Relaxed structures: HfIrRh2

In HfIrRh2, one Rh atom in 16 was replaced by Co, Ag or Pt. All runs used one cell of 32 atoms, in which the atoms and the lattice relaxed.

HfIrRh2 (P4/mmm), relaxed in PBEsol:
{"group": "P4/mmm", "cell": {"a": 3.907, "c": 3.9}, "sites": [["Hf", "1a", 0, 0, 0], ["Ir", "1c", 0.5, 0.5, 0], ["Rh", "2e", 0, 0.5, 0.5]]}

Co substituting for Rh in HfIrRh2 (P4/mmm), 1 in 16, spin-polarized, relaxed in r2SCAN:
{"group": "Immm", "cell": {"a": 7.801, "b": 7.879, "c": 15.685}, "sites": [["Co", "2d", 0, 0.5, 0], ["Hf", "8l", 0, 0.2478, 0.1253], ["Hf", "8l", 0, 0.2497, 0.375], ["Ir", "8m", 0.2454, 0.5, 0.1225], ["Ir", "8m", 0.2498, 0.5, 0.3744], ["Rh", "2a", 0, 0, 0], ["Rh", "2b", 0, 0.5, 0.5], ["Rh", "2c", 0, 0, 0.5], ["Rh", "4i", 0, 0, 0.2515], ["Rh", "4j", 0, 0.5, 0.2496], ["Rh", "8k", 0.25, 0.25, 0.25], ["Rh", "8n", 0.2494, 0.2497, 0]]}

Co substituting for Rh in HfIrRh2 (P4/mmm), 1 in 16, spin-polarized, relaxed in PBEsol:
{"group": "Immm", "cell": {"a": 7.785, "b": 7.81, "c": 15.569}, "sites": [["Co", "2d", 0, 0.5, 0], ["Hf", "8l", 0, 0.2496, 0.3752], ["Hf", "8l", 0, 0.251, 0.1245], ["Ir", "8m", 0.2467, 0.5, 0.1236], ["Ir", "8m", 0.2496, 0, 0.1251], ["Rh", "2a", 0, 0, 0], ["Rh", "2b", 0, 0.5, 0.5], ["Rh", "2c", 0, 0, 0.5], ["Rh", "4i", 0, 0, 0.2504], ["Rh", "4j", 0, 0.5, 0.2502], ["Rh", "8k", 0.25, 0.25, 0.25], ["Rh", "8n", 0.2473, 0.252, 0]]}

Ag substituting for Rh in HfIrRh2 (P4/mmm), 1 in 16, relaxed in r2SCAN:
{"group": "Immm", "cell": {"a": 7.817, "b": 7.876, "c": 15.805}, "sites": [["Ag", "2d", 0, 0.5, 0], ["Hf", "8l", 0, 0.2444, 0.1277], ["Hf", "8l", 0, 0.2505, 0.3751], ["Ir", "8m", 0.2483, 0, 0.3745], ["Ir", "8m", 0.2496, 0.5, 0.3746], ["Rh", "2a", 0, 0, 0], ["Rh", "2b", 0, 0.5, 0.5], ["Rh", "2c", 0, 0, 0.5], ["Rh", "4i", 0, 0, 0.2514], ["Rh", "4j", 0, 0.5, 0.2496], ["Rh", "8k", 0.25, 0.25, 0.25], ["Rh", "8n", 0.2484, 0.2511, 0.5]]}

Ag substituting for Rh in HfIrRh2 (P4/mmm), 1 in 16, relaxed in PBEsol:
{"group": "Immm", "cell": {"a": 7.791, "b": 7.838, "c": 15.681}, "sites": [["Ag", "2d", 0, 0.5, 0], ["Hf", "8l", 0, 0.2449, 0.1275], ["Hf", "8l", 0, 0.2506, 0.3751], ["Ir", "8m", 0.2482, 0, 0.3745], ["Ir", "8m", 0.2497, 0.5, 0.3747], ["Rh", "2a", 0, 0, 0], ["Rh", "2b", 0, 0.5, 0.5], ["Rh", "2c", 0, 0, 0.5], ["Rh", "4i", 0, 0, 0.2513], ["Rh", "4j", 0, 0.5, 0.2496], ["Rh", "8k", 0.25, 0.25, 0.25], ["Rh", "8n", 0.2484, 0.251, 0.5]]}

Pt substituting for Rh in HfIrRh2 (P4/mmm), 1 in 16, relaxed in r2SCAN:
{"group": "Immm", "cell": {"a": 7.839, "b": 7.852, "c": 15.755}, "sites": [["Hf", "8l", 0, 0.2477, 0.1262], ["Hf", "8l", 0, 0.25, 0.3752], ["Ir", "8m", 0.2494, 0, 0.3747], ["Ir", "8m", 0.2499, 0.5, 0.3749], ["Pt", "2d", 0, 0.5, 0], ["Rh", "2a", 0, 0, 0], ["Rh", "2b", 0, 0.5, 0.5], ["Rh", "2c", 0, 0, 0.5], ["Rh", "4i", 0, 0, 0.2508], ["Rh", "4j", 0, 0.5, 0.2502], ["Rh", "8k", 0.25, 0.25, 0.25], ["Rh", "8n", 0.2497, 0.2506, 0.5]]}

Pt substituting for Rh in HfIrRh2 (P4/mmm), 1 in 16, relaxed in PBEsol:
{"group": "Immm", "cell": {"a": 7.808, "b": 7.82, "c": 15.635}, "sites": [["Hf", "8l", 0, 0.2479, 0.1262], ["Hf", "8l", 0, 0.2501, 0.3752], ["Ir", "8m", 0.2493, 0, 0.3746], ["Ir", "8m", 0.2499, 0.5, 0.375], ["Pt", "2d", 0, 0.5, 0], ["Rh", "2a", 0, 0, 0], ["Rh", "2b", 0, 0.5, 0.5], ["Rh", "2c", 0, 0, 0.5], ["Rh", "4i", 0, 0, 0.2507], ["Rh", "4j", 0, 0.5, 0.2502], ["Rh", "8k", 0.25, 0.25, 0.25], ["Rh", "8n", 0.2498, 0.2505, 0.5]]}
